MnGeO4 (C2/m)

This crystal was modelled from MnGeS4 (C2/m) by replacing S by O.

r2SCAN+rVV10: meta-GGA DFT (our DFT code), gave the structure
HSE06: hybrid DFT (our DFT code), at the r2SCAN+rVV10 geometry
rVV10: plane-wave DFT (our DFT code), relaxed for itself

Computing times, on virtual CPUs of a shared AMD EPYC server
Method | k-points | One run
r2SCAN+rVV10 (our DFT code) | 9×6×9 | 74 s on 1 CPU
rVV10 (our DFT code) | 9×6×9 | 57 s on 1 CPU
MS0 (VASP) | 9×6×9 | not given
r2SCAN (our DFT code) | 9×6×9 | 39 s on 1 CPU
HSE06 (our DFT code) | 9×6×9 | 38 s on 6 CPUs
PBEsol+DMFT (w2dynamics) | 12×8×12 | not given
One run is the wall time to compute the 6-atom cell from scratch, at fixed geometry with those k-points, plus any analysis of its bands, orbitals and charges, which differs between methods. DMFT's k-points and times are for primitive cells, which can have fewer atoms, and one run covers its bands and all the iterations of its loop.

The formation energy's elemental references include antiferromagnetic fcc Mn. Bulk MnGeO4 was computed with parallel spins. At its relaxed geometry under rVV10, the lower of two antiparallel starts ends within 15 meV per magnetic atom, so the true order is left open.

Band gap (eV): r2SCAN+rVV10 gives 2.15, HSE06 gives 3.22, rVV10 gives 1.09
Formation energy (eV/atom): r2SCAN+rVV10 gives −1.848, rVV10 gives −1.671
Spin moment per atom (μB): r2SCAN+rVV10 gives 0.50, HSE06 gives 0.50, rVV10 gives 0.50
Volume per atom (Å³): r2SCAN+rVV10 gives 10.59, rVV10 gives 11.01
Bulk modulus (GPa): r2SCAN+rVV10 gives 82, rVV10 gives 75
Harmonic-mean electron mass (m_e): HSE06 gives 0.722

In r2SCAN+rVV10 the valence edge is mainly O p and Mn d; the conduction edge is mainly Mn d. Dynamical mean-field theory (PBEsol+DMFT in w2dynamics; U = 6.8 eV and J = 0.76 eV on Mn d; a static U of 8 eV on O p) describes the paramagnet at 600 K. Such results depend on U and J, and a gap is typically 0.6 eV off. The paramagnet is an insulator, whose states are 55% Mn d just below the gap and 82% just above. It has a gap of about 2.2 eV and unscreened d moments of up to 3.0 μB.

At 0 K, rVV10 finds no imaginary vibration at the zone centre.

The crystal is monoclinic, C2/m (No. 12), with a = 10.245 Å, b = 2.853 Å, c = 4.961 Å, β = 118.8°. Its sites are O 4i (0.1061, 0, 0.440), 4i (0.3946, 0, 0.062); Mn 2a (0, 0, 0); Ge 2d (0, 1/2, 1/2). Mn has 6 O at 1.90 to 1.91 Å; Ge has 6 O at 1.90 to 1.91 Å.